Relaxed structures: Sb2SeTe2

In a sheet of Sb2SeTe2, one Se atom in 7 was replaced by P or S. All runs used one cell of 35 atoms, in which the atoms and the in-plane lattice relaxed.

P substituting for Se in a sheet of Sb2SeTe2, 1 in 7, relaxed in PBE (VASP):
35
Lattice="10.5283 -3.6471 0 -2.1057 10.9413 0 0 0 20.2449" pbc="T T F"
Se 6.323 -1.196 6.484
P 0 2.431 6.463
Se 8.406 2.361 6.467
Se 4.159 2.481 6.467
Se 2.12 6.063 6.484
Se 6.386 6.099 6.467
Se -0.021 9.721 6.484
Sb 8.562 -2.343 7.84
Sb 1.959 1.292 7.84
Sb 0.007 4.698 7.84
Sb 6.312 1.221 7.918
Sb 4.219 4.864 7.918
Sb 8.42 4.856 7.918
Sb 2.106 8.51 7.966
Te 4.219 0 10.035
Te 8.409 0.022 9.983
Te 2.131 3.648 9.983
Te 6.317 3.647 10.003
Te -0.004 7.3 10.035
Te 4.208 7.288 10.035
Te 8.41 7.272 9.983
Sb 6.288 -1.209 11.977
Sb 2.125 6.1 11.977
Sb 0.009 9.698 11.977
Sb 0 2.431 12.054
Sb 4.216 2.43 12.058
Sb 8.422 2.436 12.058
Sb 6.313 6.076 12.058
Te 8.437 -2.436 13.783
Te 2.103 1.231 13.783
Te 6.301 1.209 13.803
Te -0.012 4.853 13.783
Te 4.214 4.88 13.803
Te 8.436 4.852 13.803
Te 2.106 8.51 13.769

S substituting for Se in a sheet of Sb2SeTe2, 1 in 7, relaxed in PBE (VASP):
35
Lattice="10.5681 -3.6609 0 -2.1136 10.9826 0 0 0 20.2449" pbc="T T F"
Se 6.346 -1.201 6.481
Se 8.452 2.426 6.475
Se 4.216 2.45 6.475
Se 2.128 6.087 6.481
Se 6.355 6.106 6.475
Se -0.019 9.757 6.481
S 0 2.441 6.683
Sb 8.49 -2.413 7.94
Sb 2.072 1.237 7.94
Sb 6.328 1.227 7.9
Sb 0.006 4.837 7.94
Sb 4.24 4.889 7.9
Sb 8.455 4.866 7.9
Sb 2.114 8.542 7.915
Te 4.21 0.002 9.966
Te 8.449 0.006 9.976
Te 2.122 3.662 9.976
Te 6.341 3.661 9.995
Te 0.006 7.306 9.966
Te 4.238 7.335 9.966
Te 8.452 7.314 9.976
Sb 6.34 -1.227 12.014
Sb 0 2.441 12.009
Sb 4.238 2.436 12.016
Sb 8.453 2.452 12.016
Sb 2.108 6.105 12.014
Sb 6.331 6.094 12.016
Sb 0.006 9.765 12.014
Te 8.448 -2.433 13.768
Te 2.11 1.211 13.768
Te 6.344 1.22 13.771
Te 0.01 4.883 13.768
Te 4.225 4.879 13.771
Te 8.454 4.884 13.771
Te 2.114 8.542 13.771
